Relaxed structures: FeNi5

Films of FeNi5 were cut with (110) or (101) faces. Each has the bulk's composition, and bare surfaces. Indices refer to the conventional cell of the ordered crystal (P4/mmm). On the cubic axes of the simpler crystal in which Fe and Ni aren't told apart, (110) is of the type {100} and (101) is of the type {331}. The in-plane lattice was held at the bulk's, and all atoms relaxed.

The (110) surface of FeNi5 (P4/mmm), 10.4 Å film, spin-polarized, relaxed in PBEsol:
36
Lattice="10.4618 0 0 0 3.4713 0 0 0 21.6782" pbc="T T F"
Fe 0 1.736 6.456
Ni 1.765 0 6.564
Ni 5.231 0 6.558
Ni 8.697 0 6.564
Ni 3.499 1.736 6.553
Ni 6.963 1.736 6.553
Fe 0 0 8.215
Ni 3.502 0 8.226
Ni 6.96 0 8.226
Ni 1.743 1.736 8.222
Ni 5.231 1.736 8.218
Ni 8.719 1.736 8.222
Ni 1.755 0 9.974
Ni 5.231 0 9.965
Ni 8.706 0 9.974
Fe 0 1.736 9.966
Ni 3.512 1.736 9.971
Ni 6.95 1.736 9.971
Fe 0 0 11.713
Ni 3.512 0 11.707
Ni 6.95 0 11.707
Ni 1.755 1.736 11.704
Ni 5.231 1.736 11.713
Ni 8.706 1.736 11.704
Ni 1.743 0 13.456
Ni 5.231 0 13.46
Ni 8.719 0 13.456
Fe 0 1.736 13.464
Ni 3.502 1.736 13.452
Ni 6.96 1.736 13.452
Ni 3.499 0 15.125
Ni 6.963 0 15.125
Ni 1.765 1.736 15.114
Ni 5.231 1.736 15.12
Ni 8.697 1.736 15.114
Fe 0 0 15.222

The (110) surface of FeNi5 (P4/mmm), 10.4 Å film, spin-polarized, relaxed in r2SCAN:
36
Lattice="10.5034 0 0 0 3.5012 0 0 0 21.6782" pbc="T T F"
Fe 0 1.751 6.369
Ni 1.769 0 6.544
Ni 5.252 0 6.542
Ni 8.734 0 6.544
Ni 3.506 1.751 6.537
Ni 6.997 1.751 6.537
Fe 0 0 8.206
Ni 3.522 0 8.209
Ni 6.981 0 8.209
Ni 1.769 1.751 8.204
Ni 5.252 1.751 8.197
Ni 8.735 1.751 8.204
Ni 1.784 0 9.973
Ni 5.252 0 9.964
Ni 8.719 0 9.973
Fe 0 1.751 9.962
Ni 3.531 1.751 9.968
Ni 6.972 1.751 9.968
Fe 0 0 11.716
Ni 3.531 0 11.71
Ni 6.972 0 11.71
Ni 1.784 1.751 11.705
Ni 5.252 1.751 11.714
Ni 8.719 1.751 11.705
Ni 1.769 0 13.474
Ni 5.252 0 13.481
Ni 8.735 0 13.474
Fe 0 1.751 13.473
Ni 3.522 1.751 13.469
Ni 6.981 1.751 13.469
Ni 3.506 0 15.141
Ni 6.997 0 15.141
Ni 1.769 1.751 15.135
Ni 5.252 1.751 15.136
Ni 8.734 1.751 15.135
Fe 0 0 15.309

The (101) surface of FeNi5 (P4/mmm), 11.9 Å film, spin-polarized, relaxed in PBEsol:
30
Lattice="10.7459 0 0 0 2.4546 0 0 0 24.1641" pbc="T T F"
Ni 6.734 0 6.619
Ni 1.418 1.227 6.617
Fe 10.198 0 7.306
Ni 4.804 1.227 7.319
Ni 2.867 0 8.078
Ni 8.225 1.227 8.05
Ni 6.208 0 8.902
Ni 0.864 1.227 8.914
Fe 9.617 0 9.688
Ni 4.236 1.227 9.696
Ni 2.297 0 10.498
Ni 7.63 1.227 10.485
Ni 5.645 0 11.276
Ni 0.309 1.227 11.288
Fe 9.064 0 12.082
Ni 3.691 1.227 12.082
Ni 1.737 0 12.888
Ni 7.073 1.227 12.876
Ni 5.085 0 13.666
Ni 10.498 1.227 13.68
Fe 8.511 0 14.476
Ni 3.146 1.227 14.468
Ni 6.518 1.227 15.25
Ni 1.174 0 15.262
Ni 4.515 0 16.086
Ni 9.903 1.227 16.114
Ni 2.578 1.227 16.845
Fe 7.929 0 16.858
Ni 0.648 0 17.545
Ni 5.964 1.227 17.547

The (101) surface of FeNi5 (P4/mmm), 11.9 Å film, spin-polarized, relaxed in r2SCAN:
30
Lattice="10.7912 0 0 0 2.4757 0 0 0 24.1641" pbc="T T F"
Ni 6.783 0 6.582
Ni 1.451 1.238 6.576
Fe 10.245 0 7.226
Ni 4.842 1.238 7.269
Ni 8.263 1.238 8.031
Ni 2.895 0 8.054
Ni 6.24 0 8.865
Ni 0.893 1.238 8.869
Fe 9.673 0 9.683
Ni 4.259 1.238 9.679
Ni 2.311 0 10.483
Ni 7.64 1.238 10.467
Ni 5.662 0 11.266
Ni 0.341 1.238 11.299
Fe 9.102 0 12.082
Ni 3.706 1.238 12.082
Ni 1.751 0 12.898
Ni 7.072 1.238 12.866
Ni 5.102 0 13.681
Ni 10.564 1.238 13.697
Fe 8.532 0 14.481
Ni 3.154 1.238 14.485
Ni 1.173 0 15.299
Ni 6.52 1.238 15.295
Ni 4.518 0 16.11
Ni 9.941 1.238 16.134
Fe 7.959 0 16.938
Ni 2.571 1.238 16.895
Ni 0.63 0 17.582
Ni 5.962 1.238 17.588
